Relaxed structures: H2MnPCO6

In H2MnPCO6, one P atom in 4 was replaced by Si, Ge or As. All runs used one cell of 44 atoms, in which the atoms and the lattice relaxed.

H2MnPCO6 (C2/m), spin-polarized, relaxed in r2SCAN:
{"group": "C2/m", "cell": {"a": 5.989, "b": 14.994, "c": 5.515, "beta": 111.88}, "sites": [["C", "4i", 0.1033, 0, 0.9483], ["H", "8j", 0.2218, 0.4045, 0.3226], ["Mn", "4g", 0, 0.1925, 0], ["O", "8j", 0.1114, 0.2753, 0.7506], ["O", "8j", 0.1791, 0.0747, 0.9115], ["O", "8j", 0.2087, 0.3899, 0.4926], ["P", "4h", 0, 0.3287, 0.5]]}

H2MnPCO6 (C2/m), spin-polarized, relaxed in HISS:
{"group": "C2/m", "cell": {"a": 6.04, "b": 15.049, "c": 5.497, "beta": 111.67}, "sites": [["C", "4i", 0.1, 0, 0.9452], ["H", "8j", 0.2222, 0.4039, 0.3244], ["Mn", "4g", 0, 0.1922, 0], ["O", "8j", 0.1097, 0.2757, 0.7491], ["O", "8j", 0.1722, 0.0737, 0.9062], ["O", "8j", 0.2041, 0.389, 0.4901], ["P", "4h", 0, 0.3284, 0.5]]}

Si substituting for P in H2MnPCO6 (C2/m), 1 in 4, spin-polarized, relaxed in r2SCAN:
{"group": "C2", "cell": {"a": 6.018, "b": 14.76, "c": 10.406, "beta": 100.36}, "sites": [["C", "4c", 0.1209, 0.2494, 0.2268], ["C", "4c", 0.1239, 0.7476, 0.7226], ["H", "4c", 0.1757, 0.3456, 0.9285], ["H", "4c", 0.1866, 0.651, 0.4133], ["H", "4c", 0.1879, 0.1537, 0.9137], ["H", "4c", 0.1951, 0.847, 0.4145], ["Mn", "4c", 0.2388, 0.9405, 0.7618], ["Mn", "4c", 0.2479, 0.0573, 0.2458], ["O", "4c", 0.0171, 0.5247, 0.1261], ["O", "4c", 0.0181, 0.0244, 0.6255], ["O", "4c", 0.0187, 0.479, 0.6262], ["O", "4c", 0.0241, 0.98, 0.135], ["O", "4c", 0.0257, 0.8223, 0.704], ["O", "4c", 0.0268, 0.1733, 0.2052], ["O", "4c", 0.028, 0.3251, 0.2121], ["O", "4c", 0.0339, 0.6706, 0.7045], ["O", "4c", 0.2097, 0.1415, 0.5026], ["O", "4c", 0.2108, 0.3631, 0.5009], ["O", "4c", 0.2111, 0.6404, 0.0019], ["O", "4c", 0.2224, 0.8612, 0.9909], ["P", "2a", 0, 0.5786, 0], ["P", "2b", 0, 0.0781, 0.5], ["P", "2b", 0, 0.4255, 0.5], ["Si", "2a", 0, 0.9227, 0]]}

Si substituting for P in H2MnPCO6 (C2/m), 1 in 4, spin-polarized, relaxed in PBEsol:
{"group": "C2", "cell": {"a": 6.09, "b": 14.701, "c": 10.408, "beta": 101.86}, "sites": [["C", "4c", 0.1217, 0.248, 0.2201], ["C", "4c", 0.1266, 0.7496, 0.723], ["H", "4c", 0.1711, 0.8466, 0.4274], ["H", "4c", 0.1801, 0.6538, 0.412], ["H", "4c", 0.182, 0.1506, 0.9146], ["H", "4c", 0.188, 0.3465, 0.915], ["Mn", "4c", 0.2345, 0.4407, 0.2676], ["Mn", "4c", 0.2499, 0.5574, 0.7498], ["O", "4c", 0.022, 0.0253, 0.6277], ["O", "4c", 0.0244, 0.3236, 0.2006], ["O", "4c", 0.0263, 0.5225, 0.1276], ["O", "4c", 0.028, 0.9781, 0.1276], ["O", "4c", 0.0282, 0.4811, 0.6365], ["O", "4c", 0.0326, 0.1705, 0.1981], ["O", "4c", 0.0329, 0.6727, 0.7009], ["O", "4c", 0.0348, 0.826, 0.7039], ["O", "4c", 0.2081, 0.6397, 0], ["O", "4c", 0.2085, 0.8612, 0.9989], ["O", "4c", 0.2095, 0.1421, 0.5023], ["O", "4c", 0.2205, 0.3622, 0.4905], ["P", "2a", 0, 0.5763, 0], ["P", "2a", 0, 0.9238, 0], ["P", "2b", 0, 0.0799, 0.5], ["Si", "2b", 0, 0.4236, 0.5]]}

Si substituting for P in H2MnPCO6 (C2/m), 1 in 4, spin-polarized, relaxed in HISS:
{"group": "C2", "cell": {"a": 6.195, "b": 14.834, "c": 10.428, "beta": 102.66}, "sites": [["C", "4c", 0.1205, 0.7456, 0.7183], ["C", "4c", 0.1311, 0.2473, 0.2225], ["H", "4c", 0.1809, 0.3471, 0.9346], ["H", "4c", 0.1861, 0.1526, 0.9135], ["H", "4c", 0.1885, 0.6489, 0.4177], ["H", "4c", 0.1991, 0.8469, 0.4235], ["Mn", "4c", 0.2308, 0.9398, 0.7668], ["Mn", "4c", 0.2478, 0.5593, 0.7538], ["O", "4c", 0.0217, 0.5276, 0.1254], ["O", "4c", 0.0238, 0.8181, 0.6966], ["O", "4c", 0.0303, 0.0241, 0.6257], ["O", "4c", 0.0372, 0.6687, 0.6976], ["O", "4c", 0.0372, 0.9824, 0.1354], ["O", "4c", 0.0397, 0.4799, 0.626], ["O", "4c", 0.0403, 0.3211, 0.2026], ["O", "4c", 0.0426, 0.1714, 0.1999], ["O", "4c", 0.2012, 0.3657, 0.4948], ["O", "4c", 0.2018, 0.1391, 0.5004], ["O", "4c", 0.2034, 0.6425, 0.0047], ["O", "4c", 0.2137, 0.8666, 0.9879], ["P", "2a", 0, 0.5806, 0], ["P", "2b", 0, 0.0764, 0.5], ["P", "2b", 0, 0.427, 0.5], ["Si", "2a", 0, 0.9267, 0]]}

Si substituting for P in H2MnPCO6 (C2/m), 1 in 4, spin-polarized, relaxed in HSE06:
{"group": "C2", "cell": {"a": 6.347, "b": 14.87, "c": 10.522, "beta": 104.25}, "sites": [["C", "4c", 0.1189, 0.2459, 0.2174], ["C", "4c", 0.136, 0.7478, 0.7197], ["H", "4c", 0.1829, 0.8483, 0.4351], ["H", "4c", 0.1883, 0.6525, 0.4148], ["H", "4c", 0.193, 0.1479, 0.9208], ["H", "4c", 0.2025, 0.3467, 0.9266], ["Mn", "4c", 0.2233, 0.4391, 0.2737], ["Mn", "4c", 0.2465, 0.0606, 0.252], ["O", "4c", 0.0224, 0.3187, 0.1954], ["O", "4c", 0.0289, 0.0277, 0.6261], ["O", "4c", 0.0365, 0.1689, 0.1939], ["O", "4c", 0.0403, 0.5223, 0.1267], ["O", "4c", 0.0409, 0.4833, 0.6359], ["O", "4c", 0.0468, 0.8218, 0.6964], ["O", "4c", 0.0473, 0.6717, 0.6972], ["O", "4c", 0.051, 0.9797, 0.1259], ["O", "4c", 0.1955, 0.8647, 0.9912], ["O", "4c", 0.1972, 0.637, 0.9968], ["O", "4c", 0.1994, 0.1431, 0.5031], ["O", "4c", 0.2091, 0.3678, 0.4873], ["P", "2a", 0, 0.574, 0], ["P", "2a", 0, 0.9264, 0], ["P", "2b", 0, 0.0806, 0.5], ["Si", "2b", 0, 0.428, 0.5]]}

Ge substituting for P in H2MnPCO6 (C2/m), 1 in 4, spin-polarized, relaxed in r2SCAN:
{"group": "C2", "cell": {"a": 5.956, "b": 14.805, "c": 10.488, "beta": 99.65}, "sites": [["C", "4c", 0.117, 0.7503, 0.7302], ["C", "4c", 0.1254, 0.2473, 0.2219], ["Ge", "2b", 0, 0.416, 0.5], ["H", "4c", 0.1615, 0.8423, 0.4266], ["H", "4c", 0.1828, 0.1533, 0.9096], ["H", "4c", 0.1922, 0.6539, 0.4129], ["H", "4c", 0.1977, 0.3476, 0.9136], ["Mn", "4c", 0.2426, 0.4426, 0.2501], ["Mn", "4c", 0.2448, 0.558, 0.7423], ["O", "4c", 0.008, 0.021, 0.6247], ["O", "4c", 0.0097, 0.5297, 0.1235], ["O", "4c", 0.0104, 0.9824, 0.1246], ["O", "4c", 0.0161, 0.4779, 0.6437], ["O", "4c", 0.0218, 0.6749, 0.7045], ["O", "4c", 0.0239, 0.8259, 0.7217], ["O", "4c", 0.025, 0.3211, 0.2013], ["O", "4c", 0.036, 0.1699, 0.2079], ["O", "4c", 0.2117, 0.6477, 0.0071], ["O", "4c", 0.2141, 0.8673, 0.0028], ["O", "4c", 0.2148, 0.1354, 0.5034], ["O", "4c", 0.2396, 0.3495, 0.4899], ["P", "2a", 0, 0.5842, 0], ["P", "2a", 0, 0.9288, 0], ["P", "2b", 0, 0.0748, 0.5]]}

Ge substituting for P in H2MnPCO6 (C2/m), 1 in 4, spin-polarized, relaxed in PBEsol:
{"group": "C2", "cell": {"a": 5.951, "b": 14.759, "c": 10.463, "beta": 100.02}, "sites": [["C", "4c", 0.1187, 0.2504, 0.2277], ["C", "4c", 0.1253, 0.7479, 0.7201], ["Ge", "2a", 0, 0.9162, 0], ["H", "4c", 0.1581, 0.3427, 0.9235], ["H", "4c", 0.1764, 0.6537, 0.4083], ["H", "4c", 0.1828, 0.1539, 0.9098], ["H", "4c", 0.1876, 0.8472, 0.4105], ["Mn", "4c", 0.2439, 0.9439, 0.7521], ["Mn", "4c", 0.246, 0.0571, 0.2445], ["O", "4c", 0.0072, 0.5214, 0.126], ["O", "4c", 0.009, 0.4812, 0.6258], ["O", "4c", 0.0103, 0.0287, 0.6248], ["O", "4c", 0.0148, 0.9783, 0.1456], ["O", "4c", 0.024, 0.1743, 0.2014], ["O", "4c", 0.0249, 0.3266, 0.2167], ["O", "4c", 0.0262, 0.8227, 0.6988], ["O", "4c", 0.0351, 0.6701, 0.7035], ["O", "4c", 0.213, 0.1473, 0.5068], ["O", "4c", 0.2151, 0.3649, 0.5042], ["O", "4c", 0.216, 0.6367, 0.0049], ["O", "4c", 0.2412, 0.8498, 0.9906], ["P", "2a", 0, 0.5761, 0], ["P", "2b", 0, 0.0839, 0.5], ["P", "2b", 0, 0.4266, 0.5]]}

Ge substituting for P in H2MnPCO6 (C2/m), 1 in 4, spin-polarized, relaxed in HISS:
{"group": "C2", "cell": {"a": 6.049, "b": 14.836, "c": 10.497, "beta": 100.88}, "sites": [["C", "4c", 0.123, 0.7488, 0.7279], ["C", "4c", 0.1243, 0.2457, 0.2192], ["Ge", "2b", 0, 0.419, 0.5], ["H", "4c", 0.1647, 0.8435, 0.4294], ["H", "4c", 0.1828, 0.1518, 0.9119], ["H", "4c", 0.1905, 0.6529, 0.4123], ["H", "4c", 0.1998, 0.3476, 0.9185], ["Mn", "4c", 0.2395, 0.4422, 0.2503], ["Mn", "4c", 0.247, 0.5588, 0.742], ["O", "4c", 0.0097, 0.0231, 0.624], ["O", "4c", 0.0151, 0.5303, 0.123], ["O", "4c", 0.0211, 0.9825, 0.1246], ["O", "4c", 0.0246, 0.4793, 0.6434], ["O", "4c", 0.025, 0.3178, 0.1965], ["O", "4c", 0.0318, 0.6737, 0.7015], ["O", "4c", 0.0319, 0.8231, 0.7169], ["O", "4c", 0.04, 0.1684, 0.2037], ["O", "4c", 0.2068, 0.6469, 0.0071], ["O", "4c", 0.2088, 0.869, 0.0004], ["O", "4c", 0.2099, 0.1366, 0.5058], ["O", "4c", 0.2337, 0.3538, 0.4891], ["P", "2a", 0, 0.5838, 0], ["P", "2a", 0, 0.9299, 0], ["P", "2b", 0, 0.076, 0.5]]}

Ge substituting for P in H2MnPCO6 (C2/m), 1 in 4, spin-polarized, relaxed in HSE06:
{"group": "C2", "cell": {"a": 6.261, "b": 14.864, "c": 10.622, "beta": 103.39}, "sites": [["C", "4c", 0.1189, 0.7463, 0.7171], ["C", "4c", 0.1332, 0.2484, 0.2246], ["Ge", "2a", 0, 0.9221, 0], ["H", "4c", 0.1692, 0.3447, 0.9331], ["H", "4c", 0.1905, 0.1517, 0.913], ["H", "4c", 0.1906, 0.651, 0.4194], ["H", "4c", 0.2021, 0.8483, 0.4241], ["Mn", "4c", 0.2297, 0.9408, 0.7618], ["Mn", "4c", 0.247, 0.5606, 0.7534], ["O", "4c", 0.0207, 0.5245, 0.1246], ["O", "4c", 0.0222, 0.8191, 0.6941], ["O", "4c", 0.0338, 0.9814, 0.1446], ["O", "4c", 0.0347, 0.6692, 0.6977], ["O", "4c", 0.0362, 0.0268, 0.6247], ["O", "4c", 0.0415, 0.4824, 0.6248], ["O", "4c", 0.0421, 0.3225, 0.2082], ["O", "4c", 0.0442, 0.1725, 0.199], ["O", "4c", 0.2004, 0.1421, 0.4986], ["O", "4c", 0.2004, 0.368, 0.4943], ["O", "4c", 0.2038, 0.6387, 0.0049], ["O", "4c", 0.2265, 0.8573, 0.9855], ["P", "2a", 0, 0.5771, 0], ["P", "2b", 0, 0.079, 0.5], ["P", "2b", 0, 0.4293, 0.5]]}

As substituting for P in H2MnPCO6 (C2/m), 1 in 4, spin-polarized, relaxed in r2SCAN:
{"group": "C2", "cell": {"a": 5.996, "b": 15.017, "c": 10.521, "beta": 100.36}, "sites": [["As", "2a", 0, 0.9163, 0], ["C", "4c", 0.1187, 0.7502, 0.7221], ["C", "4c", 0.1233, 0.251, 0.2276], ["H", "4c", 0.1732, 0.3414, 0.9091], ["H", "4c", 0.1888, 0.6562, 0.4113], ["H", "4c", 0.1925, 0.8473, 0.413], ["H", "4c", 0.1945, 0.1534, 0.9116], ["Mn", "4c", 0.2492, 0.059, 0.2503], ["Mn", "4c", 0.2493, 0.9437, 0.7439], ["O", "4c", 0.0092, 0.975, 0.1358], ["O", "4c", 0.0095, 0.5218, 0.1241], ["O", "4c", 0.0136, 0.4784, 0.6239], ["O", "4c", 0.0141, 0.0289, 0.6238], ["O", "4c", 0.0239, 0.8245, 0.7021], ["O", "4c", 0.0252, 0.6752, 0.7064], ["O", "4c", 0.0283, 0.1769, 0.2054], ["O", "4c", 0.03, 0.3261, 0.2136], ["O", "4c", 0.212, 0.1438, 0.5042], ["O", "4c", 0.2126, 0.3643, 0.5031], ["O", "4c", 0.2134, 0.6355, 0.0047], ["O", "4c", 0.2296, 0.8482, 0.0039], ["P", "2a", 0, 0.5748, 0], ["P", "2b", 0, 0.0824, 0.5], ["P", "2b", 0, 0.425, 0.5]]}

As substituting for P in H2MnPCO6 (C2/m), 1 in 4, spin-polarized, relaxed in PBEsol:
{"group": "C2", "cell": {"a": 5.998, "b": 14.962, "c": 10.501, "beta": 100.74}, "sites": [["As", "2a", 0, 0.9163, 0], ["C", "4c", 0.1194, 0.7502, 0.7197], ["C", "4c", 0.1248, 0.2509, 0.2256], ["H", "4c", 0.1672, 0.3415, 0.9071], ["H", "4c", 0.1813, 0.6563, 0.4097], ["H", "4c", 0.184, 0.8468, 0.4109], ["H", "4c", 0.1855, 0.1536, 0.9089], ["Mn", "4c", 0.2495, 0.0579, 0.2513], ["Mn", "4c", 0.2498, 0.4449, 0.2554], ["O", "4c", 0.0085, 0.5223, 0.1253], ["O", "4c", 0.0092, 0.9755, 0.1377], ["O", "4c", 0.0133, 0.478, 0.6251], ["O", "4c", 0.0144, 0.0284, 0.625], ["O", "4c", 0.0251, 0.8252, 0.6984], ["O", "4c", 0.026, 0.6746, 0.7019], ["O", "4c", 0.0302, 0.1761, 0.2022], ["O", "4c", 0.0314, 0.3265, 0.2098], ["O", "4c", 0.2127, 0.1442, 0.5045], ["O", "4c", 0.2133, 0.3629, 0.5038], ["O", "4c", 0.2142, 0.6369, 0.0059], ["O", "4c", 0.2305, 0.8478, 0.0041], ["P", "2a", 0, 0.5761, 0], ["P", "2b", 0, 0.0827, 0.5], ["P", "2b", 0, 0.4238, 0.5]]}

As substituting for P in H2MnPCO6 (C2/m), 1 in 4, spin-polarized, relaxed in HISS:
{"group": "C2", "cell": {"a": 6.049, "b": 15.068, "c": 10.522, "beta": 100.95}, "sites": [["As", "2b", 0, 0.4169, 0.5], ["C", "4c", 0.1203, 0.2502, 0.2205], ["C", "4c", 0.1252, 0.751, 0.7259], ["H", "4c", 0.174, 0.842, 0.4098], ["H", "4c", 0.1895, 0.1555, 0.9125], ["H", "4c", 0.1927, 0.3477, 0.9136], ["H", "4c", 0.1942, 0.653, 0.4118], ["Mn", "4c", 0.2493, 0.5591, 0.7508], ["Mn", "4c", 0.2495, 0.4436, 0.2444], ["O", "4c", 0.0099, 0.4746, 0.6344], ["O", "4c", 0.0104, 0.0228, 0.6233], ["O", "4c", 0.0145, 0.9774, 0.1232], ["O", "4c", 0.0153, 0.5289, 0.1231], ["O", "4c", 0.0281, 0.3236, 0.1998], ["O", "4c", 0.0294, 0.1762, 0.2032], ["O", "4c", 0.0327, 0.6778, 0.7032], ["O", "4c", 0.0344, 0.825, 0.7105], ["O", "4c", 0.2086, 0.6423, 0.0052], ["O", "4c", 0.2092, 0.8647, 0.0045], ["O", "4c", 0.21, 0.1352, 0.5063], ["O", "4c", 0.2252, 0.35, 0.5056], ["P", "2a", 0, 0.5817, 0], ["P", "2a", 0, 0.9248, 0], ["P", "2b", 0, 0.0752, 0.5]]}

As substituting for P in H2MnPCO6 (C2/m), 1 in 4, spin-polarized, relaxed in HSE06:
{"group": "C2", "cell": {"a": 6.087, "b": 15.102, "c": 10.565, "beta": 101.22}, "sites": [["As", "2a", 0, 0.917, 0], ["C", "4c", 0.1203, 0.7502, 0.7198], ["C", "4c", 0.1256, 0.2509, 0.2256], ["H", "4c", 0.1747, 0.342, 0.9095], ["H", "4c", 0.1901, 0.6556, 0.4124], ["H", "4c", 0.1931, 0.8475, 0.4134], ["H", "4c", 0.1949, 0.153, 0.9116], ["Mn", "4c", 0.2495, 0.0592, 0.2512], ["Mn", "4c", 0.2496, 0.9435, 0.7446], ["O", "4c", 0.0106, 0.9747, 0.1354], ["O", "4c", 0.0113, 0.5231, 0.1238], ["O", "4c", 0.0153, 0.4772, 0.6237], ["O", "4c", 0.0163, 0.029, 0.6236], ["O", "4c", 0.0279, 0.8238, 0.6989], ["O", "4c", 0.029, 0.676, 0.7021], ["O", "4c", 0.0329, 0.1775, 0.2026], ["O", "4c", 0.0345, 0.3252, 0.2096], ["O", "4c", 0.2084, 0.1426, 0.5045], ["O", "4c", 0.209, 0.3642, 0.5039], ["O", "4c", 0.2098, 0.6358, 0.0056], ["O", "4c", 0.2254, 0.8496, 0.0049], ["P", "2a", 0, 0.5754, 0], ["P", "2b", 0, 0.0817, 0.5], ["P", "2b", 0, 0.4245, 0.5]]}
